Relaxed structures: CdSe

Biaxial strain was applied to CdSe in the (111) plane. Positive strain is tensile. The atoms and the rest of the lattice relaxed, so that the only stress is the imposed one.

CdSe (F-43m), -3% biaxial strain in the (111) plane, relaxed in r2SCAN (VASP):
{"group": "R3m", "cell": {"a": 4.21, "c": 10.922}, "sites": [["Cd", "3a", 0, 0, 0.9959], ["Se", "3a", 0, 0, 0.7541]]}

CdSe (F-43m), -3% biaxial strain in the (111) plane, relaxed in PBEsol (Quantum ESPRESSO):
{"group": "R3m", "cell": {"a": 4.172, "c": 10.827}, "sites": [["Cd", "3a", 0, 0, 0.9958], ["Se", "3a", 0, 0, 0.7542]]}

CdSe (F-43m), -3% biaxial strain in the (111) plane, relaxed in LDA (GPAW):
{"group": "R3m", "cell": {"a": 4.114, "c": 10.684}, "sites": [["Cd", "3a", 0, 0, 0.0043], ["Se", "3a", 0, 0, 0.2457]]}

CdSe (F-43m), -3% biaxial strain in the (111) plane, relaxed in WC (SIESTA):
{"group": "R3m", "cell": {"a": 4.186, "c": 10.881}, "sites": [["Cd", "3a", 0, 0, 0.9957], ["Se", "3a", 0, 0, 0.7543]]}

CdSe (F-43m), -1.5% biaxial strain in the (111) plane, relaxed in r2SCAN (VASP):
{"group": "R3m", "cell": {"a": 4.275, "c": 10.776}, "sites": [["Cd", "3a", 0, 0, 0.002], ["Se", "3a", 0, 0, 0.248]]}

CdSe (F-43m), -1.5% biaxial strain in the (111) plane, relaxed in LDA (GPAW):
{"group": "R3m", "cell": {"a": 4.178, "c": 10.536}, "sites": [["Cd", "3a", 0, 0, 0.9979], ["Se", "3a", 0, 0, 0.7521]]}

CdSe (F-43m), -1.5% biaxial strain in the (111) plane, relaxed in WC (SIESTA):
{"group": "R3m", "cell": {"a": 4.251, "c": 10.726}, "sites": [["Cd", "3a", 0, 0, 0.9979], ["Se", "3a", 0, 0, 0.7521]]}

CdSe (F-43m), +1.5% biaxial strain in the (111) plane, relaxed in r2SCAN (VASP):
{"group": "R3m", "cell": {"a": 4.406, "c": 10.489}, "sites": [["Cd", "3a", 0, 0, 0.002], ["Se", "3a", 0, 0, 0.748]]}

CdSe (F-43m), +1.5% biaxial strain in the (111) plane, relaxed in LDA (GPAW):
{"group": "R3m", "cell": {"a": 4.305, "c": 10.247}, "sites": [["Cd", "3a", 0, 0, 0.0021], ["Se", "3a", 0, 0, 0.7479]]}

CdSe (F-43m), +1.5% biaxial strain in the (111) plane, relaxed in WC (SIESTA):
{"group": "R3m", "cell": {"a": 4.38, "c": 10.415}, "sites": [["Cd", "3a", 0, 0, 0.0021], ["Se", "3a", 0, 0, 0.7479]]}

CdSe (F-43m), +3% biaxial strain in the (111) plane, relaxed in r2SCAN (VASP):
{"group": "R3m", "cell": {"a": 4.471, "c": 10.35}, "sites": [["Cd", "3a", 0, 0, 0.9961], ["Se", "3a", 0, 0, 0.2539]]}

CdSe (F-43m), +3% biaxial strain in the (111) plane, relaxed in PBEsol (Quantum ESPRESSO):
{"group": "R3m", "cell": {"a": 4.43, "c": 10.258}, "sites": [["Cd", "3a", 0, 0, 0.0038], ["Se", "3a", 0, 0, 0.7462]]}

CdSe (F-43m), +3% biaxial strain in the (111) plane, relaxed in LDA (GPAW):
{"group": "R3m", "cell": {"a": 4.369, "c": 10.108}, "sites": [["Cd", "3a", 0, 0, 0.996], ["Se", "3a", 0, 0, 0.254]]}

CdSe (F-43m), +3% biaxial strain in the (111) plane, relaxed in WC (SIESTA):
{"group": "R3m", "cell": {"a": 4.445, "c": 10.26}, "sites": [["Cd", "3a", 0, 0, 0.0043], ["Se", "3a", 0, 0, 0.7457]]}

CdSe (F-43m), +3% biaxial strain in the (111) plane, other dimensions held, relaxed in r2SCAN (VASP):
{"group": "R3m", "cell": {"a": 4.471, "c": 10.632}, "sites": [["Cd", "3a", 0, 0, 0.9982], ["Se", "3a", 0, 0, 0.2518]]}

CdSe (F-43m), +3% biaxial strain in the (111) plane, other dimensions held, relaxed in PBEsol (Quantum ESPRESSO):
{"group": "R3m", "cell": {"a": 4.43, "c": 10.534}, "sites": [["Cd", "3a", 0, 0, 0.0018], ["Se", "3a", 0, 0, 0.7482]]}

CdSe (F-43m), +3% biaxial strain in the (111) plane, other dimensions held, relaxed in LDA (GPAW):
{"group": "R3m", "cell": {"a": 4.369, "c": 10.39}, "sites": [["Cd", "3a", 0, 0, 0.9981], ["Se", "3a", 0, 0, 0.2519]]}

CdSe (F-43m), +3% biaxial strain in the (111) plane, other dimensions held, relaxed in WC (SIESTA):
{"group": "R3m", "cell": {"a": 4.445, "c": 10.571}, "sites": [["Cd", "3a", 0, 0, 0.0019], ["Se", "3a", 0, 0, 0.7481]]}
